Relaxed structures: RhCo11

Hydrostatic pressure was applied to RhCo11. The atoms and the lattice relaxed at each pressure.

RhCo11 (Pmm2), at 5 GPa, spin-polarized, relaxed in PBEsol (VASP):
{"group": "Pmm2", "cell": {"a": 2.478, "b": 11.897, "c": 4.262}, "sites": [["Co", "1b", 0, 0.5, 0.832], ["Co", "1c", 0.5, 0, 0.6684], ["Co", "1d", 0.5, 0.5, 0.3326], ["Co", "2g", 0, 0.1707, 0.8281], ["Co", "2g", 0, 0.3358, 0.1663], ["Co", "2h", 0.5, 0.1735, 0.3354], ["Co", "2h", 0.5, 0.3357, 0.668], ["Rh", "1a", 0, 0, 0.1711]]}

RhCo11 (Pmm2), at 10 GPa, spin-polarized, relaxed in PBEsol (VASP):
{"group": "Pmm2", "cell": {"a": 2.462, "b": 11.822, "c": 4.238}, "sites": [["Co", "1b", 0, 0.5, 0.8319], ["Co", "1c", 0.5, 0, 0.6686], ["Co", "1d", 0.5, 0.5, 0.3325], ["Co", "2g", 0, 0.1708, 0.8281], ["Co", "2g", 0, 0.3358, 0.1662], ["Co", "2h", 0.5, 0.1736, 0.3355], ["Co", "2h", 0.5, 0.3358, 0.6679], ["Rh", "1a", 0, 0, 0.1713]]}

RhCo11 (Pmm2), at 15 GPa, spin-polarized, relaxed in PBEsol (VASP):
{"group": "Pmm2", "cell": {"a": 2.448, "b": 11.754, "c": 4.215}, "sites": [["Co", "1b", 0, 0.5, 0.8318], ["Co", "1c", 0.5, 0, 0.6688], ["Co", "1d", 0.5, 0.5, 0.3325], ["Co", "2g", 0, 0.1708, 0.8282], ["Co", "2g", 0, 0.3358, 0.1661], ["Co", "2h", 0.5, 0.1736, 0.3356], ["Co", "2h", 0.5, 0.3358, 0.6678], ["Rh", "1a", 0, 0, 0.1715]]}

RhCo11 (Pmm2), at 20 GPa, spin-polarized, relaxed in PBEsol (VASP):
{"group": "Pmm2", "cell": {"a": 2.435, "b": 11.69, "c": 4.194}, "sites": [["Co", "1b", 0, 0.5, 0.8317], ["Co", "1c", 0.5, 0, 0.6687], ["Co", "1d", 0.5, 0.5, 0.3324], ["Co", "2g", 0, 0.1709, 0.8282], ["Co", "2g", 0, 0.3358, 0.166], ["Co", "2h", 0.5, 0.1736, 0.3358], ["Co", "2h", 0.5, 0.3358, 0.6677], ["Rh", "1a", 0, 0, 0.1715]]}
